Relaxed structures from a DFT study of interstitial B in WO3 (P21/c)

They can include metastable forms and reference structures, such as a clean host or a free molecule. Learned potentials proposed many of the starting structures, and made any amorphous part.

A periodic cell (BO48W16, charge +3), relaxed in r2SCAN:
65
Lattice="0 -10.3897 0 10.5708 0 0.0118 5.0934 -5.1948 7.7434" pbc="T T T"
O 9.345 -6.88 0.097
O 4.009 -6.731 0.071
O 9.243 -1.565 0.085
O 2.485 -10.522 1.229
O 7.703 -5.352 1.619
O 7.749 -10.521 1.749
O 5.026 -10.192 1.668
W 6.539 -9.179 1.67
W 1.125 -8.936 1.708
O 2.465 -5.336 1.745
O 10.327 -4.983 1.685
W 1.275 -3.973 1.661
W 6.511 -3.896 1.666
O 10.375 -10.161 1.793
O 5.05 -4.956 1.778
O 2.801 -8.007 2.147
W 9.097 -6.467 2.132
W 9.235 -11.779 2.229
O 8.08 -7.928 2.213
O 5.496 -7.561 2.162
W 3.96 -6.581 2.223
O 8.049 -2.781 2.173
O 2.77 -2.689 2.18
O 10.752 -2.382 2.168
W 3.956 -11.737 2.273
O 10.724 -7.501 2.316
O 5.454 -2.351 2.262
O 11.979 -9.522 3.826
O 6.445 -9.399 3.828
O 11.798 -4.146 3.834
O 9.169 -11.419 3.945
O 3.845 -11.269 3.944
O 3.891 -6.236 3.94
O 9.06 -6.032 3.921
O 6.631 -4.282 3.887
O 4.929 -13.226 5.465
W 11.969 -9.195 5.549
W 6.452 -8.974 5.532
O 10.236 -8.085 5.499
O 7.594 -7.559 5.476
W 11.773 -3.747 5.542
O 10.218 -13.196 5.626
O 7.63 -12.842 5.636
O 12.922 -12.747 5.583
O 4.903 -8.029 5.635
O 12.875 -7.639 5.59
W 6.478 -3.837 5.565
W 9.328 -6.611 5.732
O 10.64 -5.438 5.946
O 10.683 -10.587 6.03
O 7.969 -10.194 6.017
O 13.216 -5.022 6.039
W 14.546 -11.713 6.118
W 9.139 -11.577 6.093
O 5.402 -10.64 6.071
W 14.397 -6.399 6.11
O 5.336 -5.384 6.074
O 13.349 -10.228 6.156
O 7.861 -5.031 6.477
O 11.72 -13.996 7.701
O 6.211 -13.799 7.737
O 6.453 -8.776 7.692
O 11.621 -8.747 7.703
O 8.914 -6.673 7.662
B 8.003 -5.585 7.708

A periodic cell (BO48W16, charge +1), relaxed in r2SCAN:
65
Lattice="0 -10.3897 0 10.5708 0 0.0118 5.0934 -5.1948 7.7434" pbc="T T T"
O 4.114 -6.818 0.046
O 3.979 -1.661 0.055
O 9.328 -1.601 0.062
O 9.025 -6.93 0.171
O 7.556 -5.22 1.446
O 10.665 -5.124 1.498
W 6.558 -9.309 1.642
W 6.374 -3.727 1.631
O 2.372 -10.664 1.692
O 7.64 -10.736 1.668
O 4.92 -10.11 1.667
W 1.256 -9.169 1.675
O 2.607 -5.394 1.701
O 5.019 -4.894 1.743
W 1.548 -3.916 1.676
O 10.296 -10.161 1.762
B 10.453 -6.363 1.912
O 3.013 -8.124 2.087
O 5.713 -7.517 2.129
O 8.108 -2.837 2.119
O 11.172 -7.456 2.196
W 4.059 -6.672 2.18
O 10.823 -2.456 2.15
W 9.291 -1.461 2.184
W 3.892 -11.62 2.312
W 8.397 -6.599 2.29
O 2.95 -2.821 2.345
O 5.507 -2.18 2.28
O 8.14 -8.377 2.396
O 11.865 -9.416 3.821
O 11.804 -4.28 3.797
O 6.493 -4.144 3.807
O 9.193 -11.468 3.894
O 6.374 -9.568 3.863
O 3.962 -6.328 3.899
O 8.763 -6.075 3.91
O 3.834 -11.221 4.005
O 10.168 -7.97 5.409
O 12.888 -12.84 5.544
W 11.678 -8.963 5.508
O 7.58 -7.699 5.518
W 11.809 -3.912 5.518
W 6.408 -3.784 5.526
O 4.903 -13.155 5.602
O 10.242 -13.238 5.582
O 7.628 -12.847 5.612
W 6.49 -9.141 5.558
O 12.889 -7.629 5.588
O 4.923 -8.086 5.668
O 10.613 -10.559 6.005
O 7.919 -10.328 6.02
O 5.33 -5.4 5.987
O 10.562 -5.419 5.992
O 13.225 -5.102 5.986
W 9.207 -11.705 6.06
W 14.482 -6.513 6.07
W 9.049 -6.421 6.101
O 7.865 -5.064 6.128
W 14.316 -11.599 6.225
O 13.152 -10.229 6.197
O 5.272 -10.609 6.275
O 11.749 -14.072 7.689
O 6.366 -14.015 7.706
O 6.654 -8.701 7.731
O 11.481 -8.571 7.661

A periodic cell (BO48W16, charge +2, atomic moments summing to 1 μB), relaxed in r2SCAN:
65
Lattice="0 -10.3897 0 10.5708 0 0.0118 5.0934 -5.1948 7.7434" pbc="T T T"
O 1.414 -3.526 0.005
O 9.19 -6.863 0.098
O 4.068 -6.799 0.08
O 3.984 -1.635 0.068
O 9.323 -1.575 0.085
O 2.34 -10.708 1.678
O 7.625 -10.632 1.689
O 4.979 -10.122 1.673
W 1.286 -9.228 1.675
W 6.541 -9.106 1.678
O 2.162 -5.649 1.716
O 7.596 -5.461 1.715
O 10.493 -5.188 1.688
W 6.42 -3.845 1.707
W 1.352 -3.65 1.741
O 10.267 -10.147 1.828
B 11.47 -6.161 1.803
O 4.907 -4.982 1.803
O 2.876 -8.121 2.063
O 10.943 -7.386 2.081
O 8.032 -2.844 2.074
W 9.07 -11.69 2.174
W 3.963 -11.597 2.203
W 3.98 -6.619 2.204
W 8.948 -6.522 2.186
O 2.891 -2.865 2.226
O 10.73 -2.387 2.162
O 5.456 -2.342 2.193
O 8.148 -8.126 2.289
O 5.536 -7.565 2.259
O 6.468 -9.5 3.835
O 11.83 -9.346 3.806
O 6.515 -4.19 3.812
O 11.796 -4.239 3.8
O 9.059 -11.472 3.904
O 3.886 -11.303 3.917
O 3.802 -6.311 3.92
O 9.104 -6.162 3.886
O 12.877 -12.823 5.535
W 6.543 -9.114 5.545
W 11.686 -9.014 5.534
O 10.162 -8.023 5.529
O 7.592 -7.65 5.52
W 11.835 -3.905 5.533
W 6.406 -3.822 5.535
O 10.205 -13.257 5.612
O 4.883 -13.207 5.56
O 4.914 -8.076 5.639
O 7.578 -12.837 5.651
O 12.847 -7.636 5.684
O 10.614 -10.625 5.955
O 7.936 -10.287 6.036
O 5.323 -5.433 5.968
O 10.608 -5.417 6.049
O 13.218 -5.074 6.017
W 9.191 -11.744 6.08
W 14.379 -11.609 6.129
O 5.319 -10.616 6.143
O 13.192 -10.247 6.082
W 14.475 -6.549 6.082
W 9.102 -6.417 6.098
O 7.904 -5.065 6.059
O 6.332 -14.083 7.699
O 11.723 -13.947 7.72
O 11.53 -8.839 7.718

A periodic cell (BO48W16, charge +3), relaxed in r2SCAN:
65
Lattice="0 -10.3897 0 10.5708 0 0.0118 5.0934 -5.1948 7.7434" pbc="T T T"
O 4.003 -6.751 0.027
O 4.069 -1.626 0.022
O 9.3 -1.52 0.018
O 0.959 -8.66 0.099
O 7.722 -5.493 1.488
O 2.374 -10.632 1.587
W 6.779 -3.984 1.616
O 7.588 -10.644 1.739
W 6.56 -8.911 1.717
O 2.352 -5.416 1.71
W 1.237 -3.723 1.697
O 4.989 -10.202 1.803
O 10.32 -4.997 1.797
O 5.056 -4.943 1.793
O 10.275 -10.138 1.896
W 4.111 -11.758 2.045
W 1.45 -9.172 1.956
O 2.812 -8.026 2.048
O 8.11 -7.994 2.039
O 8.138 -2.872 2.012
O 5.411 -7.584 2.116
W 3.877 -6.282 2.133
O 2.821 -2.798 2.076
O 10.706 -2.368 2.113
W 9.12 -11.508 2.162
W 9.364 -6.494 2.229
O 5.51 -2.424 2.181
O 10.739 -7.605 2.399
O 6.572 -9.35 3.829
O 6.642 -4.232 3.765
O 11.86 -4.137 3.847
O 3.807 -11.459 3.915
O 9.059 -11.45 3.92
O 11.954 -9.449 3.87
O 3.804 -6.216 3.887
O 9.017 -6.145 3.93
O 10.163 -8.015 5.457
W 6.529 -4.08 5.49
O 10.244 -13.209 5.627
W 6.515 -9.268 5.583
W 11.583 -9.102 5.636
O 4.961 -8.002 5.611
O 12.836 -7.591 5.649
W 11.789 -4.09 5.599
O 7.536 -12.803 5.686
O 12.853 -12.734 5.715
O 7.555 -7.529 5.678
W 14.201 -11.573 5.76
O 4.995 -13.238 5.881
O 5.378 -10.641 5.902
O 10.667 -10.61 5.945
O 10.671 -5.488 5.902
O 5.422 -5.431 5.872
W 9.081 -11.87 6.018
O 8.058 -10.148 5.998
W 14.375 -6.663 6.01
W 8.999 -6.532 6.015
O 13.353 -4.94 6.004
O 13.306 -10.115 6.173
O 8.053 -4.91 6.165
B 5.061 -13.104 7.279
O 11.611 -8.776 7.646
O 11.63 -14.054 7.703
O 14.721 -12.19 7.734
O 6.371 -8.815 7.69

A periodic cell (BO48W16, charge +2, atomic moments summing to 1 μB), relaxed in r2SCAN:
65
Lattice="0 -10.3897 0 10.5708 0 0.0118 5.0934 -5.1948 7.7434" pbc="T T T"
O 4.012 -6.719 0.026
O 9.215 -6.728 0.034
O 3.881 -1.653 0.04
O 9.288 -1.512 0.035
W 6.523 -9.163 1.619
O 2.417 -10.516 1.74
O 7.714 -10.522 1.694
O 5.025 -10.163 1.656
W 1.175 -9.062 1.669
O 2.427 -5.332 1.719
O 7.683 -5.303 1.733
O 10.296 -4.954 1.659
W 1.234 -3.966 1.652
W 6.458 -3.87 1.673
O 10.302 -10.143 1.774
O 5.005 -4.945 1.758
O 2.784 -7.954 2.082
O 5.479 -7.554 2.125
O 10.726 -7.517 2.13
O 8.055 -2.747 2.119
W 9.213 -11.755 2.211
W 3.826 -11.695 2.243
O 8.046 -7.943 2.174
W 3.937 -6.569 2.188
W 9.115 -6.493 2.212
O 5.425 -2.318 2.153
O 10.749 -2.347 2.181
O 2.758 -2.753 2.277
O 6.485 -9.402 3.825
O 11.835 -9.293 3.84
O 11.665 -4.258 3.846
O 9.102 -11.383 3.933
O 3.872 -6.255 3.918
O 9.15 -6.131 3.928
O 6.535 -4.114 3.858
O 3.892 -11.308 3.971
O 10.144 -13.204 5.546
O 13.033 -12.937 5.534
W 6.503 -9.079 5.534
O 10.139 -8.011 5.535
O 7.51 -7.52 5.52
B 14.008 -13.91 5.643
O 4.694 -13.378 5.598
W 11.683 -8.997 5.556
O 4.874 -8.09 5.63
W 11.483 -3.98 5.567
W 6.57 -3.926 5.595
O 7.519 -12.715 5.66
O 12.82 -7.475 5.665
O 5.416 -5.468 5.948
O 13.48 -4.755 5.882
O 10.664 -10.585 5.954
O 8.028 -10.087 6.04
W 14.481 -6.584 6.036
O 8.026 -4.941 6.042
W 9.082 -11.592 6.051
W 14.418 -11.444 6.097
O 5.453 -10.658 6.092
O 13.287 -10.08 6.076
W 9.022 -6.565 6.071
O 10.666 -5.494 6.082
O 11.703 -13.988 7.626
O 6.31 -13.996 7.668
O 11.59 -8.766 7.684
O 6.429 -8.746 7.687

A periodic cell (BO120W40, charge +3), relaxed in r2SCAN:
161
Lattice="5.0934 -10.3897 7.7434 -10.3788 -5.1948 -7.7494 5.4774 -10.3897 -7.7316" pbc="T T T"
W -3.639 -14.385 -13.824
O -3.656 -14.628 -11.656
O -1.006 -16.539 -11.553
O -6.31 -11.383 -11.565
W 1.536 -14.177 -9.966
O 0.028 -13.181 -9.975
O 0.023 -18.389 -9.937
O -2.554 -17.971 -9.929
W -3.685 -14.237 -9.949
O -5.25 -13.23 -9.93
O -2.574 -12.806 -9.919
W -1.065 -21.984 -9.383
O -2.237 -20.598 -9.405
W -1.017 -16.793 -9.395
O -4.807 -15.794 -9.422
O 0.498 -15.783 -9.432
O -2.193 -15.394 -9.411
W -6.283 -11.703 -9.403
W -1.076 -11.573 -9.392
O -4.826 -10.614 -9.429
O -7.479 -10.238 -9.424
O -2.239 -10.189 -9.407
O 1.455 -19.109 -7.777
O -3.793 -13.955 -7.778
O 1.487 -13.958 -7.775
O -3.802 -8.744 -7.801
O -1.116 -22.411 -7.681
O -1.08 -17.188 -7.688
O -6.378 -12.058 -7.693
O 4.226 -12.069 -7.676
O -1.106 -12.011 -7.693
O -6.41 -6.82 -7.677
O -0.11 -20.556 -6.06
W 1.314 -19.465 -6.069
O 2.607 -15.755 -6.056
W -3.871 -14.335 -6.07
W 1.445 -14.349 -6.066
O 2.627 -10.606 -6.064
O -2.649 -10.538 -6.069
O -5.349 -10.193 -6.062
W -3.847 -9.176 -6.095
W 1.478 -9.231 -6.078
O -7.926 -5.359 -6.065
O 2.555 -20.918 -6.045
O -2.687 -15.758 -6.044
O -0.078 -15.356 -6.008
O 5.219 -15.366 -6.035
O -0.06 -10.187 -6.045
O 5.223 -10.193 -6.04
O -5.303 -4.98 -6.023
W 4.125 -16.995 -5.706
O 0.375 -23.17 -5.551
O -2.305 -18.364 -5.569
O 2.97 -18.359 -5.584
O -2.329 -13.163 -5.558
O -2.341 -7.905 -5.59
O 0.356 -7.584 -5.585
O 2.958 -23.536 -5.537
W -1.162 -22.201 -5.523
W 3.949 -22.029 -5.529
O 0.362 -17.924 -5.534
W -1.226 -16.901 -5.518
O 2.973 -13.174 -5.536
O -4.925 -12.776 -5.543
O 0.365 -12.774 -5.513
O 5.673 -12.785 -5.521
W -6.461 -11.768 -5.517
W -1.167 -11.773 -5.517
W 4.153 -11.795 -5.503
O -7.599 -7.968 -5.544
O 2.961 -7.999 -5.536
O -4.922 -7.594 -5.547
W -6.432 -6.582 -5.522
W -1.115 -6.587 -5.528
O 1.384 -19.794 -3.916
O -3.881 -14.606 -3.911
O 6.727 -14.611 -3.904
O -3.854 -9.415 -3.929
O 1.411 -9.413 -3.919
O -3.802 -4.225 -3.944
O 3.997 -21.687 -3.813
O -1.249 -16.538 -3.807
O 4.019 -16.524 -3.848
O 1.472 -14.661 -3.85
O -6.507 -11.355 -3.815
O 4.075 -11.368 -3.804
O -1.247 -11.341 -3.819
O -1.244 -6.143 -3.83
W 6.87 -19.563 -2.153
W 1.319 -19.385 -2.208
O -0.197 -18.388 -2.183
O -2.778 -18.004 -2.192
O 2.485 -17.974 -2.222
O 7.789 -18.001 -2.164
W -3.939 -14.184 -2.207
W 1.32 -14.175 -2.17
W 6.677 -14.159 -2.207
O -5.473 -13.205 -2.179
O -0.179 -13.183 -2.242
O 5.145 -13.183 -2.182
O -2.775 -12.799 -2.179
W -3.933 -9.006 -2.227
W 1.35 -9.017 -2.208
O -0.173 -8.013 -2.184
O -2.768 -7.612 -2.187
O 2.517 -7.621 -2.163
W 1.5 -3.909 -2.201
O -0.149 -2.907 -2.161
O -2.766 -2.407 -2.156
O 5.126 -18.449 -2.137
W 4.195 -16.968 -2.058
O 2.554 -12.856 -2.144
O 5.517 -15.8 -1.769
O 5.558 -20.99 -1.685
O 8.241 -20.635 -1.709
O -4.998 -15.834 -1.691
O -2.44 -15.406 -1.664
W -1.269 -11.585 -1.652
O -5.021 -10.593 -1.685
O 0.264 -10.604 -1.688
O -2.426 -10.194 -1.654
O 2.864 -10.23 -1.677
W -1.256 -6.393 -1.709
O 0.279 -5.444 -1.705
O -2.395 -5.005 -1.694
W -1.27 -16.78 -1.635
O 0.243 -15.777 -1.647
W 4.047 -11.6 -1.644
O 2.766 -15.434 -1.275
O -3.975 -13.964 -0.052
O 6.598 -13.986 -0.054
O 6.629 -19.197 -0.046
O 3.813 -17.053 -0.048
B 2.918 -15.99 -0.029
O 1.162 -13.792 -0.021
O 1.317 -8.787 -0.029
O -1.311 -6.814 0.047
O 1.329 -3.591 -0.043
O -1.313 -11.997 0.058
O 4.007 -12.021 0.062
O 2.471 -15.71 1.235
O 7.714 -15.786 1.677
O 5.03 -15.372 1.71
W 6.575 -14.387 1.656
W 1.108 -14.128 1.699
O 2.426 -10.604 1.704
O -0.271 -10.165 1.711
O 5.015 -10.189 1.708
W 1.283 -9.215 1.673
O 2.434 -5.383 1.68
W 1.275 -3.98 1.667
O 2.797 -13.211 2.162
O 5.491 -12.794 2.197
O 0.136 -12.699 2.231
W 3.974 -11.804 2.213
O 2.768 -7.976 2.209
O 0.162 -7.574 2.18
O 6.568 -14.655 3.829
O 1.249 -9.434 3.846
O 3.908 -11.433 3.927
W 3.994 -11.794 6.076

A periodic cell (BO120W40, charge +2, atomic moments summing to 1 μB), relaxed in r2SCAN:
161
Lattice="5.0934 -10.3897 7.7434 -10.3788 -5.1948 -7.7494 5.4774 -10.3897 -7.7316" pbc="T T T"
W -3.569 -14.439 -13.816
O -3.685 -14.563 -11.691
O -0.962 -16.564 -11.566
O -6.344 -11.41 -11.612
W -3.743 -14.203 -9.966
O 0.032 -18.407 -9.875
O -2.564 -17.999 -9.927
W 1.561 -14.212 -9.948
O -5.27 -13.213 -9.917
O 0.031 -13.221 -9.914
O -2.587 -12.811 -9.918
O -4.813 -15.805 -9.452
O -2.216 -15.404 -9.463
O -4.816 -10.617 -9.491
O -7.505 -10.211 -9.473
O -2.214 -10.223 -9.452
W -1.063 -21.995 -9.389
O -2.216 -20.601 -9.419
W -1.054 -16.796 -9.399
O 0.477 -15.81 -9.421
W -6.347 -11.606 -9.421
W -1.051 -11.62 -9.404
O -3.786 -13.967 -7.791
O 1.524 -13.995 -7.775
O -3.771 -8.824 -7.791
O -1.148 -22.413 -7.667
O 1.594 -19.137 -7.74
O -1.146 -17.18 -7.682
O -6.413 -11.975 -7.707
O -1.122 -12.032 -7.697
O 4.192 -11.998 -7.674
O -6.366 -6.809 -7.701
W 1.43 -14.353 -6.062
W -3.921 -14.213 -6.065
O 2.587 -10.626 -6.055
O -0.099 -10.206 -6.066
W -3.821 -9.198 -6.075
W 1.413 -9.211 -6.079
O -7.951 -5.468 -6.064
O 2.381 -21.206 -5.99
O 0.144 -20.768 -6.04
W 1.561 -19.203 -5.989
O -2.754 -15.787 -6.004
O 2.605 -15.812 -6.019
O -0.072 -15.397 -6.046
O 5.245 -15.288 -6.016
O -2.692 -10.64 -6.032
O -5.364 -10.181 -6.019
O 5.223 -10.132 -6.005
O -5.312 -4.964 -6.037
B 1.129 -21.74 -5.915
O 0.595 -22.97 -5.667
O 3.083 -23.67 -5.586
W -1.42 -22.11 -5.587
O -2.312 -18.406 -5.572
O 3.088 -18.394 -5.56
O 0.347 -17.96 -5.621
W -1.344 -16.848 -5.574
W 4.225 -16.717 -5.557
O -2.314 -13.222 -5.565
O 3.005 -13.207 -5.565
O 0.369 -12.8 -5.58
O -4.954 -12.748 -5.606
O 5.685 -12.728 -5.565
W -6.56 -11.695 -5.551
O -7.507 -7.989 -5.59
O -2.264 -8.036 -5.579
O -4.856 -7.587 -5.567
O 0.425 -7.602 -5.554
W -6.297 -6.486 -5.552
W -1.176 -11.782 -5.535
W 4.094 -11.75 -5.535
O 3.029 -8.094 -5.537
W -1.132 -6.614 -5.536
O 1.445 -19.761 -3.942
O -3.905 -14.582 -3.926
O 1.422 -14.612 -3.92
O 6.719 -14.581 -3.918
O -3.865 -9.416 -3.907
O 1.399 -9.439 -3.928
O -3.841 -4.234 -3.924
O 4.085 -21.817 -3.823
O -1.225 -16.569 -3.849
O 4.111 -16.515 -3.823
O -6.535 -11.386 -3.824
O -1.206 -11.404 -3.825
O 4.054 -11.369 -3.824
O -1.197 -6.206 -3.831
W 1.375 -19.398 -2.206
W 6.637 -19.402 -2.204
O -0.152 -18.405 -2.184
O 5.114 -18.401 -2.186
O -2.753 -18.006 -2.205
O 2.524 -18.003 -2.162
O 7.801 -18.012 -2.158
W -3.928 -14.206 -2.209
W 1.367 -14.209 -2.21
W 6.646 -14.192 -2.208
O -5.447 -13.195 -2.151
O -0.159 -13.22 -2.159
O 5.122 -13.198 -2.176
O -2.758 -12.817 -2.174
O 2.526 -12.813 -2.182
W -3.916 -9.009 -2.201
W 1.352 -9.021 -2.22
O -0.17 -8.018 -2.175
O -2.761 -7.617 -2.169
O 2.509 -7.624 -2.182
W 1.361 -3.805 -2.229
O -0.162 -2.806 -2.181
O -2.761 -2.425 -2.175
O 5.561 -21.004 -1.685
O 8.157 -20.606 -1.673
W -1.234 -16.805 -1.67
O -5.008 -15.803 -1.708
O 0.292 -15.81 -1.703
O 5.58 -15.8 -1.689
O -2.4 -15.418 -1.718
O 2.89 -15.414 -1.676
W -1.245 -11.617 -1.654
W 4.033 -11.601 -1.659
O -5.015 -10.608 -1.657
O 0.279 -10.624 -1.703
O -2.407 -10.224 -1.688
O 2.874 -10.206 -1.691
W -1.232 -6.409 -1.66
O 0.287 -5.403 -1.697
O -2.399 -5.024 -1.697
W 4.057 -16.799 -1.646
O 6.592 -19.178 -0.034
O -3.925 -14.021 -0.05
O 1.371 -13.976 -0.038
O 6.587 -13.947 -0.037
O 1.269 -8.797 -0.042
O 1.367 -3.526 -0.048
O 4.022 -17.22 0.058
O -1.296 -12.004 0.064
O 3.959 -11.989 0.053
O -1.279 -6.786 0.059
O 2.446 -15.829 1.68
O 7.669 -15.785 1.723
O 5.032 -15.381 1.701
W 1.403 -14.346 1.673
W 6.412 -14.191 1.69
O 2.334 -10.603 1.727
O -0.353 -10.171 1.712
O 4.98 -10.148 1.7
W 1.168 -9.086 1.678
O 2.378 -5.381 1.706
W 1.383 -3.778 1.681
O 5.44 -12.718 2.14
O 2.76 -8.003 2.142
O 2.842 -13.207 2.173
O 0.259 -12.778 2.196
W -1.264 -11.832 2.203
W 3.829 -11.608 2.189
O 0.185 -7.543 2.16
O 6.489 -14.587 3.802
O 1.211 -9.411 3.817
O 3.858 -11.343 3.916
W 3.845 -11.603 6.091

A periodic cell (BO48W16, charge +3), relaxed in r2SCAN:
65
Lattice="0 -10.3897 0 10.5708 0 0.0118 5.0934 -5.1948 7.7434" pbc="T T T"
O 3.907 -6.737 0.023
O 9.301 -6.727 0.022
O 9.132 -1.673 0.044
O 3.998 -1.549 0.035
W 1.248 -9.215 1.62
O 2.437 -10.569 1.718
O 10.318 -10.206 1.669
W 6.425 -9.05 1.688
O 5.019 -4.995 1.674
W 6.53 -4.016 1.669
W 1.139 -3.859 1.686
O 7.695 -10.539 1.786
O 5.022 -10.18 1.787
O 7.726 -5.373 1.753
O 2.393 -5.326 1.752
O 10.3 -4.982 1.78
O 8.072 -7.99 2.094
O 10.771 -7.6 2.113
O 5.429 -7.54 2.118
O 2.775 -2.786 2.14
W 3.941 -11.804 2.219
O 2.759 -7.981 2.175
W 9.234 -6.618 2.205
W 3.779 -6.496 2.216
O 5.474 -2.389 2.17
O 10.701 -2.343 2.164
W 9.066 -11.701 2.261
O 8.044 -2.789 2.295
O 11.764 -9.435 3.857
O 6.536 -9.269 3.871
O 9.194 -6.321 3.943
O 3.843 -6.168 3.942
O 6.377 -4.29 3.867
O 11.815 -4.127 3.892
O 3.861 -11.429 3.95
O 9.162 -11.338 3.996
O 7.763 -12.976 5.538
O 12.735 -7.524 5.547
B 8.736 -13.949 5.641
O 9.997 -13.43 5.626
O 4.862 -13.245 5.575
W 11.78 -9.133 5.567
W 6.438 -8.896 5.575
O 4.797 -8.055 5.566
W 6.197 -4.03 5.587
W 11.889 -3.851 5.616
O 12.798 -12.708 5.658
O 10.13 -8.165 5.651
O 7.493 -7.433 5.659
O 8.211 -4.797 5.867
O 5.426 -10.606 6.003
O 13.332 -10.105 6.018
W 9.285 -6.577 6.047
O 10.731 -5.524 6.003
W 14.48 -11.562 6.056
W 9.096 -11.455 6.089
O 10.734 -10.701 6.088
O 7.991 -10.075 6.08
W 14.265 -6.582 6.078
O 5.356 -5.546 6.081
O 13.315 -4.951 6.07
O 6.443 -14.052 7.62
O 11.593 -14.019 7.682
O 6.302 -8.77 7.69
O 11.724 -8.811 7.695

A periodic cell (BO48W16, charge +3), relaxed in r2SCAN:
65
Lattice="0 -10.3897 0 10.5708 0 0.0118 5.0934 -5.1948 7.7434" pbc="T T T"
O 4.155 -6.965 0.004
B 2.351 -4.774 0.035
O 9.245 -6.781 0.059
O 1.45 -3.693 0.091
O 3.93 -1.62 0.054
O 9.314 -1.644 0.065
O 2.51 -5.355 1.261
O 7.594 -10.574 1.611
W 6.407 -9.066 1.647
O 2.417 -10.577 1.726
O 10.266 -10.196 1.729
O 4.98 -10.136 1.677
W 1.237 -9.207 1.656
O 7.731 -5.381 1.715
O 5.04 -5.002 1.682
W 6.558 -3.998 1.652
O 10.311 -4.948 1.813
W 11.624 -3.783 2.043
O 2.754 -7.929 2.125
O 10.739 -7.582 2.138
O 5.475 -2.366 2.119
W 3.932 -11.807 2.214
W 8.977 -11.595 2.218
O 8.044 -8.047 2.168
W 9.182 -6.649 2.216
W 3.901 -6.55 2.18
O 8.079 -2.768 2.183
O 5.464 -7.547 2.273
O 2.776 -2.822 2.262
O 10.707 -2.308 2.273
O 6.545 -9.517 3.798
O 11.775 -9.371 3.819
O 11.893 -4.359 3.845
O 6.488 -4.17 3.815
O 3.926 -11.385 3.915
O 8.964 -11.257 3.944
O 9.156 -6.241 3.922
O 3.747 -6.1 3.859
O 10.224 -13.269 5.441
O 12.868 -12.836 5.544
W 6.429 -9.046 5.469
W 11.714 -9.002 5.53
O 4.921 -8.048 5.505
W 6.42 -3.809 5.526
O 4.881 -13.224 5.588
O 7.579 -12.783 5.597
O 10.196 -8.01 5.593
O 7.609 -7.702 5.557
O 12.897 -7.608 5.587
W 11.861 -3.917 5.639
W 9.253 -11.836 6.034
O 10.582 -10.618 5.973
O 13.206 -10.252 6.021
O 5.324 -5.442 5.986
O 7.911 -5.059 6.01
W 14.411 -11.598 6.091
O 5.361 -10.594 6.066
W 14.442 -6.502 6.098
W 9.107 -6.416 6.088
O 10.621 -5.401 6.078
O 13.249 -5.025 6.138
O 7.886 -10.247 6.519
O 6.377 -14.043 7.684
O 11.606 -13.886 7.665
O 11.706 -8.825 7.683

A periodic cell (BO48W16, charge +3), relaxed in HSE06:
65
Lattice="0 -10.3897 0 10.5708 0 0.0118 5.0934 -5.1948 7.7434" pbc="T T T"
O 1.105 -8.648 0.006
O 9.357 -6.847 0.086
O 3.998 -6.669 0.061
O 9.242 -1.498 0.075
O 2.524 -10.505 1.232
O 7.753 -5.31 1.644
O 5.052 -10.227 1.716
W 6.538 -9.192 1.669
W 11.689 -8.95 1.722
O 10.37 -5.028 1.714
W 1.278 -3.981 1.666
W 6.502 -3.889 1.666
O 7.779 -10.487 1.795
O 10.41 -10.198 1.825
O 2.508 -5.293 1.794
O 5.102 -4.992 1.808
O 2.764 -7.966 2.112
O 5.459 -7.597 2.111
W 9.088 -6.472 2.106
O 8.01 -2.737 2.137
O 10.712 -2.419 2.119
W 9.234 -11.785 2.23
O 8.044 -7.899 2.157
W 3.955 -6.592 2.222
O 2.73 -2.651 2.161
O 5.411 -2.386 2.229
W 3.939 -11.741 2.272
O 10.686 -7.544 2.293
O 11.993 -9.476 3.826
O 6.444 -9.331 3.84
O 11.777 -4.093 3.845
O 9.184 -11.472 3.938
O 3.824 -11.305 3.938
O 3.904 -6.289 3.93
O 9.044 -6.086 3.911
O 6.652 -4.247 3.907
O 4.959 -13.194 5.492
W 11.974 -9.187 5.544
W 6.449 -8.964 5.539
O 10.278 -8.04 5.516
O 7.629 -7.59 5.533
W 11.768 -3.737 5.547
O 12.945 -12.776 5.623
O 12.907 -7.663 5.631
W 6.489 -3.835 5.578
O 10.246 -13.159 5.672
O 7.656 -12.878 5.675
O 4.939 -7.991 5.678
W 9.324 -6.599 5.707
O 10.592 -5.398 5.921
O 5.363 -10.606 6.041
O 10.649 -10.545 5.995
O 7.932 -10.234 5.971
O 5.306 -5.352 6.032
O 13.184 -5.047 5.992
W 14.548 -11.71 6.107
W 9.141 -11.564 6.093
O 13.312 -10.259 6.127
W 14.393 -6.383 6.109
O 7.844 -5.057 6.478
O 11.71 -14.066 7.705
O 6.464 -8.832 7.704
O 11.615 -8.791 7.707
O 8.938 -6.661 7.663
B 8.045 -5.613 7.712
